Relaxed structures: Hf4AuSnN2

Films of Hf4AuSnN2 with (11-20) faces were cut to different thicknesses. Each has the bulk's composition, and bare surfaces. The in-plane lattice was held at the bulk's, and all atoms relaxed.

Hf4AuSnN2 (P-6m2), relaxed in PBEsol:
{"group": "P-6m2", "cell": {"a": 3.233, "c": 14.054}, "sites": [["Au", "1e", "2/3", "1/3", 0], ["Hf", "2g", 0, 0, 0.1561], ["Hf", "2i", "2/3", "1/3", 0.3321], ["N", "2h", "1/3", "2/3", 0.2421], ["Sn", "1b", 0, 0, 0.5]]}

The (11-20) surface of Hf4AuSnN2 (P-6m2), 4.8 Å film, relaxed in r2SCAN:
24
Lattice="14.1135 0 0 0 5.6428 0 0 0 16.2332" pbc="T T F"
Au 0 2.661 6.187
Hf 2.212 0.786 6.524
Hf 11.902 0.786 6.524
Sn 7.057 1.287 6.563
Hf 4.409 2.908 6.596
Hf 9.704 2.908 6.596
N 3.294 4.663 6.629
N 10.82 4.663 6.629
Au 0 0.089 8.117
N 3.246 1.844 8.117
N 10.868 1.844 8.117
Hf 1.948 3.716 8.117
Hf 12.165 3.716 8.117
Sn 7.057 3.936 8.117
Hf 4.613 5.622 8.117
Hf 9.5 5.622 8.117
Hf 4.409 2.908 9.637
Hf 9.704 2.908 9.637
N 3.294 4.663 9.604
N 10.82 4.663 9.604
Hf 2.212 0.786 9.709
Hf 11.902 0.786 9.709
Sn 7.057 1.287 9.671
Au 0 2.661 10.046

The (11-20) surface of Hf4AuSnN2 (P-6m2), 4.8 Å film, relaxed in PBEsol:
24
Lattice="14.0539 0 0 0 5.6004 0 0 0 16.2332" pbc="T T F"
Au 0 2.666 6.222
Hf 2.198 0.781 6.544
Hf 11.856 0.781 6.544
Sn 7.027 1.251 6.577
Hf 4.405 2.883 6.616
Hf 9.648 2.883 6.616
N 3.29 4.627 6.626
N 10.764 4.627 6.626
Au 0 0.101 8.117
N 3.241 1.832 8.117
N 10.812 1.832 8.117
Hf 1.95 3.681 8.117
Hf 12.104 3.681 8.117
Sn 7.027 3.899 8.117
Hf 4.59 5.591 8.117
Hf 9.464 5.591 8.117
Hf 4.405 2.883 9.617
Hf 9.648 2.883 9.617
N 3.29 4.627 9.607
N 10.764 4.627 9.607
Hf 2.198 0.781 9.689
Hf 11.856 0.781 9.689
Sn 7.027 1.251 9.657
Au 0 2.666 10.011

The (11-20) surface of Hf4AuSnN2 (P-6m2), 6.5 Å film, relaxed in r2SCAN:
32
Lattice="14.1135 0 0 0 5.6428 0 0 0 17.8497" pbc="T T F"
Sn 7.057 1.27 6.09
Hf 2.399 0.805 6.541
Hf 11.715 0.805 6.541
Hf 4.601 2.951 6.463
Hf 9.513 2.951 6.463
N 3.542 4.729 6.63
N 10.572 4.729 6.63
Au 0 5.24 7.409
Au 0 2.335 7.509
Sn 7.057 3.776 7.813
Hf 4.849 0.084 8.061
Hf 9.265 0.084 8.061
N 3.635 1.975 8.08
N 10.479 1.975 8.08
Hf 2.314 3.835 8.233
Hf 11.8 3.835 8.233
Hf 2.314 1.013 9.617
Hf 11.8 1.013 9.617
Hf 4.849 2.906 9.788
Hf 9.265 2.906 9.788
N 3.635 4.796 9.77
N 10.479 4.796 9.77
Sn 7.057 0.954 10.037
Au 0 5.156 10.341
Au 0 2.419 10.441
N 3.542 1.908 11.22
N 10.572 1.908 11.22
Hf 2.399 3.627 11.309
Hf 11.715 3.627 11.309
Hf 4.601 0.13 11.387
Hf 9.513 0.13 11.387
Sn 7.057 4.092 11.76

The (11-20) surface of Hf4AuSnN2 (P-6m2), 6.5 Å film, relaxed in PBEsol:
32
Lattice="14.0539 0 0 0 5.6004 0 0 0 17.8497" pbc="T T F"
Sn 7.027 1.211 6.187
Hf 4.594 2.933 6.5
Hf 9.459 2.933 6.5
Hf 2.387 0.818 6.558
Hf 11.667 0.818 6.558
N 3.509 4.693 6.629
N 10.545 4.693 6.629
Au 0 2.33 7.481
Au 0 5.214 7.456
Sn 7.027 3.781 7.849
Hf 4.796 0.076 8.086
Hf 9.258 0.076 8.086
N 3.583 1.949 8.084
N 10.471 1.949 8.084
Hf 2.297 3.798 8.223
Hf 11.757 3.798 8.223
Hf 2.297 0.998 9.627
Hf 11.757 0.998 9.627
Hf 4.796 2.876 9.764
Hf 9.258 2.876 9.764
N 3.583 4.749 9.766
N 10.471 4.749 9.766
Sn 7.027 0.981 10.001
Au 0 2.414 10.394
Au 0 5.13 10.368
N 3.509 1.893 11.221
N 10.545 1.893 11.221
Hf 4.594 0.132 11.35
Hf 9.459 0.132 11.35
Hf 2.387 3.618 11.292
Hf 11.667 3.618 11.292
Sn 7.027 4.011 11.663

The (11-20) surface of Hf4AuSnN2 (P-6m2), 8.1 Å film, relaxed in r2SCAN:
40
Lattice="14.1135 0 0 0 5.6428 0 0 0 19.4663" pbc="T T F"
Sn 7.057 1.21 6.344
Au 0 2.758 6.323
Hf 2.249 0.799 6.55
Hf 11.864 0.799 6.55
Hf 4.492 2.916 6.553
Hf 9.622 2.916 6.553
N 3.382 4.693 6.646
N 10.732 4.693 6.646
Sn 7.057 3.83 7.891
Au 0 0.039 8.044
N 3.374 1.882 8.076
N 10.739 1.882 8.076
Hf 2.063 3.724 8.111
Hf 12.05 3.724 8.111
Hf 4.701 5.637 8.077
Hf 9.413 5.637 8.077
Hf 2.282 0.897 9.733
Hf 11.831 0.897 9.733
Sn 7.057 1.045 9.733
Au 0 2.599 9.733
Hf 4.645 2.851 9.733
Hf 9.468 2.851 9.733
N 3.404 4.66 9.733
N 10.71 4.66 9.733
Au 0 0.039 11.422
N 3.374 1.882 11.39
N 10.739 1.882 11.39
Hf 2.063 3.724 11.356
Hf 12.05 3.724 11.356
Hf 4.701 5.637 11.389
Hf 9.413 5.637 11.389
Sn 7.057 3.83 11.575
N 3.382 4.693 12.82
N 10.732 4.693 12.82
Hf 2.249 0.799 12.916
Hf 11.864 0.799 12.916
Hf 4.492 2.916 12.913
Hf 9.622 2.916 12.913
Sn 7.057 1.21 13.122
Au 0 2.758 13.144

The (11-20) surface of Hf4AuSnN2 (P-6m2), 8.1 Å film, relaxed in PBEsol:
40
Lattice="14.0539 0 0 0 5.6004 0 0 0 19.4663" pbc="T T F"
Sn 7.027 1.179 6.381
Au 0 2.747 6.399
Hf 2.231 0.794 6.584
Hf 11.823 0.794 6.584
Hf 4.492 2.897 6.579
Hf 9.562 2.897 6.579
N 3.373 4.655 6.648
N 10.681 4.655 6.648
Sn 7.027 3.801 7.918
Au 0 0.034 8.086
Hf 4.675 0.002 8.088
Hf 9.378 0.002 8.088
N 3.372 1.868 8.088
N 10.682 1.868 8.088
Hf 2.08 3.695 8.128
Hf 11.974 3.695 8.128
Hf 2.277 0.893 9.733
Hf 11.777 0.893 9.733
Sn 7.027 1.025 9.733
Au 0 2.591 9.733
Hf 4.628 2.821 9.733
Hf 9.426 2.821 9.733
N 3.407 4.631 9.733
N 10.647 4.631 9.733
Hf 2.08 3.695 11.338
Hf 11.974 3.695 11.338
Au 0 0.034 11.38
Hf 4.675 0.002 11.378
Hf 9.378 0.002 11.378
N 3.372 1.868 11.378
N 10.682 1.868 11.378
Sn 7.027 3.801 11.549
N 3.373 4.655 12.818
N 10.681 4.655 12.818
Hf 2.231 0.794 12.883
Hf 11.823 0.794 12.883
Hf 4.492 2.897 12.887
Hf 9.562 2.897 12.887
Sn 7.027 1.179 13.085
Au 0 2.747 13.067
